Relaxed structures: Sr2Ag4ZnSn3

One point defect at a time was put into Sr2Ag4ZnSn3: Ag vacancy (site 2 of 3); Ag vacancy (site 3 of 3). The perfect cell has 30 atoms. Its lattice was held, and the atoms relaxed.

Sr2Ag4ZnSn3 (P-4m2), relaxed in r2SCAN:
{"group": "P-4m2", "cell": {"a": 4.642, "c": 11.366}, "sites": [["Ag", "1a", 0, 0, 0], ["Ag", "1b", 0.5, 0.5, 0], ["Ag", "2g", 0, 0.5, 0.3741], ["Sn", "1d", 0, 0, 0.5], ["Sn", "2g", 0, 0.5, 0.1359], ["Sr", "2g", 0, 0.5, 0.7518], ["Zn", "1c", 0.5, 0.5, 0.5]]}

Sr2Ag4ZnSn3 (P-4m2), relaxed in PBEsol:
{"group": "P-4m2", "cell": {"a": 4.592, "c": 11.256}, "sites": [["Ag", "1a", 0, 0, 0], ["Ag", "1b", 0.5, 0.5, 0], ["Ag", "2g", 0, 0.5, 0.3733], ["Sn", "1d", 0, 0, 0.5], ["Sn", "2g", 0, 0.5, 0.1355], ["Sr", "2g", 0, 0.5, 0.7511], ["Zn", "1c", 0.5, 0.5, 0.5]]}

Sr2Ag4ZnSn3 (P-4m2), relaxed in r2SCAN+SOC:
{"group": "P-4m2", "cell": {"a": 4.644, "c": 11.34}, "sites": [["Ag", "1a", 0, 0, 0], ["Ag", "1b", 0.5, 0.5, 0], ["Ag", "2g", 0, 0.5, 0.3745], ["Sn", "1d", 0, 0, 0.5], ["Sn", "2g", 0, 0.5, 0.1358], ["Sr", "2g", 0, 0.5, 0.752], ["Zn", "1c", 0.5, 0.5, 0.5]]}

A neutral Ag vacancy (site 2 of 3) in Sr2Ag4ZnSn3 (P-4m2), 30-atom cell, relaxed in r2SCAN:
{"group": "C222", "cell": {"a": 6.564, "b": 19.693, "c": 11.366}, "sites": [["Ag", "2b", 0, 0.5, 0], ["Ag", "4g", 0, 0.1734, 0], ["Ag", "4g", 0, 0.3304, 0], ["Ag", "4k", 0.25, 0.25, 0.6107], ["Ag", "8l", 0.2466, 0.079, 0.3607], ["Sn", "2c", 0, 0.5, 0.5], ["Sn", "4h", 0, 0.1582, 0.5], ["Sn", "4k", 0.25, 0.25, 0.8537], ["Sn", "8l", 0.2301, 0.0797, 0.1189], ["Sr", "4k", 0.25, 0.25, 0.2546], ["Sr", "8l", 0.2437, 0.4166, 0.759], ["Zn", "2d", 0, 0, 0.5], ["Zn", "4h", 0, 0.3422, 0.5]]}

A neutral Ag vacancy (site 2 of 3) in Sr2Ag4ZnSn3 (P-4m2), 30-atom cell, relaxed in PBEsol:
{"group": "C222", "cell": {"a": 6.494, "b": 19.481, "c": 11.256}, "sites": [["Ag", "2b", 0, 0.5, 0], ["Ag", "4g", 0, 0.1729, 0], ["Ag", "4g", 0, 0.3364, 0], ["Ag", "4k", 0.25, 0.25, 0.6181], ["Ag", "8l", 0.2451, 0.0799, 0.3606], ["Sn", "2c", 0, 0.5, 0.5], ["Sn", "4h", 0, 0.1608, 0.5], ["Sn", "4k", 0.25, 0.25, 0.8593], ["Sn", "8l", 0.2098, 0.073, 0.1158], ["Sr", "4k", 0.25, 0.25, 0.2508], ["Sr", "8l", 0.2353, 0.4148, 0.754], ["Zn", "2d", 0, 0, 0.5], ["Zn", "4h", 0, 0.3387, 0.5]]}

A neutral Ag vacancy (site 2 of 3) in Sr2Ag4ZnSn3 (P-4m2), 30-atom cell, relaxed in r2SCAN+SOC:
{"group": "C222", "cell": {"a": 6.568, "b": 19.705, "c": 11.34}, "sites": [["Ag", "2b", 0, 0.5, 0], ["Ag", "4g", 0, 0.1734, 0], ["Ag", "4g", 0, 0.3304, 0], ["Ag", "4k", 0.25, 0.25, 0.6104], ["Ag", "8l", 0.2466, 0.079, 0.361], ["Sn", "2c", 0, 0.5, 0.5], ["Sn", "4h", 0, 0.1583, 0.5], ["Sn", "4k", 0.25, 0.25, 0.8537], ["Sn", "8l", 0.2301, 0.0797, 0.1187], ["Sr", "4k", 0.25, 0.25, 0.2546], ["Sr", "8l", 0.2438, 0.4166, 0.759], ["Zn", "2d", 0, 0, 0.5], ["Zn", "4h", 0, 0.3423, 0.5]]}

A neutral Ag vacancy (site 3 of 3) in Sr2Ag4ZnSn3 (P-4m2), 30-atom cell, relaxed in r2SCAN:
29
Lattice="-4.6418 -4.6418 0 -9.2835 4.6418 0 0 0 -11.3657" pbc="T T T"
Sn -11.604 0 -9.782
Sn -6.964 -0.006 -9.823
Sn -2.32 0.006 -9.823
Sr -9.284 2.321 -8.614
Sr -4.639 -2.321 -8.508
Sr -4.644 2.321 -8.508
Ag -7.042 -0.012 -7.076
Ag -2.241 0.012 -7.076
Ag -11.604 0 -6.993
Zn -6.963 -2.321 -5.679
Sn -4.642 0 -5.675
Zn -11.424 2.34 -5.659
Zn -7.143 2.301 -5.659
Sn -9.282 0.433 -5.456
Sn -9.285 4.209 -5.456
Ag -4.548 -2.47 -4.427
Ag -9.377 -2.171 -4.427
Sr -11.604 0 -2.797
Sr -6.938 -0.009 -2.82
Sr -2.345 0.009 -2.82
Sn -9.285 -2.318 -1.627
Sn -4.641 -2.324 -1.627
Sn -9.284 2.321 -1.648
Ag -6.963 -2.321 -0.032
Ag -13.911 -0.003 -0.022
Ag -9.298 0.003 -0.022
Ag -4.642 0 -0.03
Ag -11.601 2.313 -0.029
Ag -6.966 2.329 -0.029

A neutral Ag vacancy (site 3 of 3) in Sr2Ag4ZnSn3 (P-4m2), 30-atom cell, relaxed in PBEsol:
29
Lattice="-4.5916 -4.5916 0 -9.1833 4.5917 0 0 0 -11.2557" pbc="T T T"
Sn -11.479 0 -9.709
Sn -6.898 0.002 -9.734
Sn -2.285 -0.002 -9.734
Sr -9.183 2.296 -8.491
Sr -4.59 -2.295 -8.432
Sr -4.594 2.295 -8.432
Ag -6.976 -0.011 -7.008
Ag -2.207 0.011 -7.008
Ag -11.479 0 -6.938
Zn -6.887 -2.296 -5.613
Sn -4.592 0 -5.611
Zn -11.359 2.313 -5.594
Zn -7.008 2.278 -5.594
Sn -9.182 0.441 -5.368
Sn -9.185 4.151 -5.368
Ag -4.528 -2.443 -4.332
Ag -9.247 -2.148 -4.332
Sr -11.479 0 -2.786
Sr -6.829 -0.036 -2.786
Sr -2.354 0.036 -2.786
Sn -9.183 2.296 -1.838
Sn -9.206 -2.265 -1.556
Sn -4.569 -2.326 -1.556
Ag -9.194 0.096 -0.053
Ag -11.384 2.291 -0.06
Ag -6.982 2.3 -0.06
Ag -9.172 4.496 -0.053
Ag -6.887 -2.296 -0.019
Ag -4.592 0 -0.016

A neutral Ag vacancy (site 3 of 3) in Sr2Ag4ZnSn3 (P-4m2), 30-atom cell, relaxed in r2SCAN+SOC:
29
Lattice="-4.6444 -4.6444 0 -9.2889 4.6444 0 0 0 -11.3404" pbc="T T T"
Sn -11.611 0 -9.761
Sn -6.968 -0.006 -9.801
Sn -2.321 0.006 -9.801
Sr -9.289 2.322 -8.596
Sr -4.641 -2.323 -8.491
Sr -4.648 2.323 -8.491
Ag -7.048 -0.013 -7.056
Ag -2.241 0.013 -7.056
Ag -11.611 0 -6.973
Zn -6.967 -2.322 -5.666
Sn -4.644 0 -5.662
Zn -11.43 2.342 -5.648
Zn -7.148 2.303 -5.648
Sn -9.287 0.437 -5.44
Sn -9.291 4.207 -5.44
Ag -4.549 -2.474 -4.425
Ag -9.384 -2.171 -4.425
Sr -11.611 0 -2.786
Sr -6.943 -0.01 -2.811
Sr -2.346 0.01 -2.811
Sn -9.29 -2.32 -1.627
Sn -4.643 -2.325 -1.627
Sn -9.289 2.322 -1.643
Ag -6.967 -2.322 -0.033
Ag -13.919 -0.001 -0.023
Ag -9.303 0.001 -0.023
Ag -4.644 0 -0.03
Ag -11.61 2.314 -0.028
Ag -6.968 2.33 -0.028
